Relaxed structures: BiSbTe3

In BiSbTe3, every Bi atom was replaced by Sc or In. Each began in the structure of BiSbTe3, and the atoms and the lattice relaxed within its symmetry.

ScSbTe3 (R3m), relaxed in PBE+D3(BJ) (VASP):
{"group": "R3m", "cell": {"a": 4.154, "c": 29.94}, "sites": [["Sb", "3a", 0, 0, 0.6007], ["Sc", "3a", 0, 0, 0.3986], ["Te", "3a", 0, 0, 0.0061], ["Te", "3a", 0, 0, 0.2103], ["Te", "3a", 0, 0, 0.7843]]}

InSbTe3 (R3m), held on the lattice of BiSbTe3, relaxed in PBE+D3(BJ) (VASP):
{"group": "R3m", "cell": {"a": 4.33, "c": 30.037}, "sites": [["In", "3a", 0, 0, 0.3992], ["Sb", "3a", 0, 0, 0.6027], ["Te", "3a", 0, 0, 0.0018], ["Te", "3a", 0, 0, 0.2134], ["Te", "3a", 0, 0, 0.7828]]}
